Relaxed structures: Zr3O

In Zr3O, one Zr atom in 24 was replaced by Na, Sn or Bi. All runs used one cell of 32 atoms, in which the atoms and the lattice relaxed.

Na substituting for Zr in Zr3O (R-3c), 1 in 24, relaxed in r2SCAN:
32
Lattice="5.6625 -3.2495 5.1901 0 6.5434 5.218 -5.6625 -3.2495 5.1901" pbc="T T T"
Zr -1.966 0.027 3.83
Zr 0.973 -1.649 3.9
Zr 0.955 1.685 3.92
O -2.813 1.619 5.208
O 2.812 1.66 5.216
O -0.002 6.532 5.224
Zr 1.852 -3.327 6.45
Zr -3.82 -3.268 6.492
Na -0.938 -1.614 6.495
Zr 4.745 -1.614 6.495
Zr -3.82 0.04 6.498
Zr 1.852 0.099 6.539
Zr -0.97 1.584 6.513
Zr 1.946 3.293 6.521
Zr -0.953 4.946 6.541
O -2.813 -4.846 7.781
O 0.036 0.052 7.855
Zr 0.955 -4.913 9.07
Zr 0.973 -1.578 9.089
Zr -1.846 -0.022 9.082
Zr 3.814 -0.007 9.106
Zr -4.748 1.658 9.104
Zr 0.907 1.658 9.104
Zr -1.846 3.338 9.126
Zr 3.814 3.324 9.102
Zr -1.966 -3.254 9.159
O 0.036 3.264 10.353
Zr -0.953 -1.63 11.666
Zr 1.946 0.023 11.686
Zr -0.97 1.732 11.695
O -0.002 -3.216 12.983
O 2.812 1.656 12.991

Na substituting for Zr in Zr3O (R-3c), 1 in 24, relaxed in PBEsol:
32
Lattice="5.5966 -3.2138 5.1423 0 6.4739 5.1714 -5.5966 -3.2138 5.1423" pbc="T T T"
Zr -1.937 0.026 3.802
Zr 0.962 -1.627 3.87
Zr 0.944 1.665 3.883
O -2.783 1.608 5.159
O 2.784 1.644 5.168
O 0.001 6.465 5.178
Zr 1.834 -3.283 6.395
Zr -3.773 -3.235 6.433
Na -0.954 -1.595 6.435
Zr 4.686 -1.595 6.435
Zr -3.773 0.044 6.438
Zr 1.834 0.093 6.475
Zr -0.955 1.57 6.452
Zr 1.915 3.258 6.465
Zr -0.942 4.89 6.479
O -2.783 -4.799 7.711
O 0.03 0.052 7.78
Zr 0.944 -4.856 8.988
Zr 0.962 -1.564 9
Zr -1.825 -0.012 9.008
Zr 3.768 -0.004 9.02
Zr -4.689 1.642 9.021
Zr 0.912 1.642 9.021
Zr -1.825 3.295 9.034
Zr 3.768 3.288 9.021
Zr -1.937 -3.217 9.069
O 0.03 3.232 10.262
Zr -0.942 -1.607 11.563
Zr 1.915 0.025 11.577
Zr -0.955 1.714 11.59
O 0.001 -3.181 12.864
O 2.784 1.639 12.874

Sn substituting for Zr in Zr3O (R-3c), 1 in 24, relaxed in r2SCAN:
32
Lattice="5.6115 -3.2554 5.1624 0 6.6498 5.2493 -5.6115 -3.2554 5.1624" pbc="T T T"
Zr 0.947 -1.642 3.91
Zr -1.89 -0.024 3.9
Zr 0.965 1.758 3.916
O 5.581 -3.251 5.171
O -2.793 1.634 5.224
Zr -3.801 -3.283 6.428
Zr 1.797 0.111 6.446
Zr 1.797 -3.297 6.504
Sn -1.2 -1.593 6.475
Zr 4.653 -1.593 6.475
Zr -3.801 0.097 6.522
Zr -0.953 1.623 6.526
Zr 1.907 3.396 6.515
Zr -0.991 5.056 6.51
O -2.793 -4.82 7.725
O 5.581 0.065 7.779
O -2.813 4.978 7.828
O 0.155 0.235 7.924
Zr 0.965 -4.944 9.034
Zr -1.89 -3.162 9.049
Zr 0.947 -1.544 9.04
Zr 3.786 -0.033 9.125
Zr -1.791 0.053 9.078
Zr -4.718 1.732 9.099
Zr 1.054 1.732 9.099
Zr -1.791 3.411 9.121
Zr 3.786 3.497 9.073
O 0.155 3.228 10.275
O -2.813 -1.514 10.37
Zr -0.991 -1.592 11.689
Zr 1.907 0.067 11.684
Zr -0.953 1.84 11.673

Sn substituting for Zr in Zr3O (R-3c), 1 in 24, relaxed in PBEsol:
32
Lattice="5.5446 -3.224 5.1211 0 6.5767 5.2016 -5.5446 -3.224 5.1211" pbc="T T T"
Zr 0.938 -1.62 3.878
Zr -1.863 -0.02 3.873
Zr 0.953 1.731 3.876
O 5.521 -3.22 5.13
O -2.766 1.629 5.178
Zr -3.751 -3.249 6.381
Sn -1.171 -1.58 6.421
Zr 4.595 -1.58 6.421
Zr 1.774 0.094 6.391
Zr 1.774 -3.254 6.451
Zr -3.751 0.09 6.462
Zr -0.947 1.605 6.476
Zr 1.872 3.351 6.46
Zr -0.98 5 6.453
O -2.766 -4.789 7.665
O 5.521 0.061 7.713
O -2.782 4.929 7.758
O 0.142 0.223 7.857
Zr 0.953 -4.89 8.967
Zr -1.863 -3.139 8.97
Zr 0.938 -1.539 8.965
Zr -1.769 0.045 9.012
Zr 3.744 -0.029 9.047
Zr -4.65 1.709 9.022
Zr 1.057 1.709 9.022
Zr -1.769 3.372 9.033
Zr 3.744 3.446 8.998
O 0.142 3.194 10.187
O -2.782 -1.512 10.287
Zr -0.98 -1.583 11.592
Zr 1.872 0.066 11.584
Zr -0.947 1.812 11.569

Bi substituting for Zr in Zr3O (R-3c), 1 in 24, relaxed in r2SCAN:
32
Lattice="5.6066 -3.2666 5.1651 0 6.6896 5.2627 -5.6066 -3.2666 5.1651" pbc="T T T"
Zr 0.964 -1.661 3.89
Zr -1.886 -0.002 3.885
Zr 0.961 1.765 3.911
O 5.573 -3.262 5.172
O -2.778 1.649 5.243
Zr -3.824 -3.31 6.438
Zr 1.793 -3.32 6.509
Bi -1.231 -1.594 6.481
Zr 4.629 -1.594 6.481
Zr -3.824 0.122 6.524
Zr 1.793 0.131 6.452
Zr 1.897 3.418 6.521
Zr -1.004 5.095 6.514
Zr -0.954 1.657 6.56
O -2.778 -4.837 7.719
O 5.573 0.074 7.789
O -2.818 5.02 7.845
O 0.173 0.253 7.954
Zr 0.961 -4.954 9.05
Zr -1.886 -3.187 9.077
Zr 0.964 -1.528 9.072
Zr -1.783 0.055 9.106
Zr -4.701 1.751 9.112
Zr 1.082 1.751 9.112
Zr -1.783 3.446 9.118
Zr 3.797 3.526 9.074
Zr 3.797 -0.025 9.151
O 0.173 3.248 10.27
O -2.818 -1.519 10.379
Zr -1.004 -1.594 11.71
Zr 1.897 0.083 11.704
Zr -0.954 1.844 11.664

Bi substituting for Zr in Zr3O (R-3c), 1 in 24, relaxed in PBEsol:
32
Lattice="5.5395 -3.2375 5.1242 0 6.6167 5.2127 -5.5395 -3.2375 5.1242" pbc="T T T"
Zr 0.954 -1.638 3.863
Zr -1.858 -0.001 3.858
Zr 0.952 1.738 3.873
O 5.513 -3.232 5.13
O -2.753 1.643 5.194
O 2.755 1.719 5.172
Zr -3.774 -3.281 6.393
Bi -1.204 -1.583 6.427
Zr 4.572 -1.583 6.427
Zr 1.769 0.112 6.397
Zr 1.769 -3.278 6.458
Zr -3.774 0.114 6.462
Zr -0.951 1.634 6.507
Zr 1.86 3.372 6.465
Zr -0.994 5.037 6.452
O -2.753 -4.81 7.661
O 5.513 0.066 7.724
O -2.785 4.969 7.771
O 0.161 0.241 7.887
Zr 0.952 -4.905 8.981
Zr -1.858 -3.165 8.997
Zr 0.954 -1.528 8.991
Zr -1.759 0.045 9.04
Zr -4.631 1.725 9.034
Zr 1.086 1.725 9.034
Zr -1.759 3.405 9.027
Zr 3.754 3.477 8.997
Zr 3.754 -0.027 9.07
O 0.161 3.21 10.18
Zr -0.994 -1.587 11.616
Zr 1.86 0.078 11.602
Zr -0.951 1.816 11.56
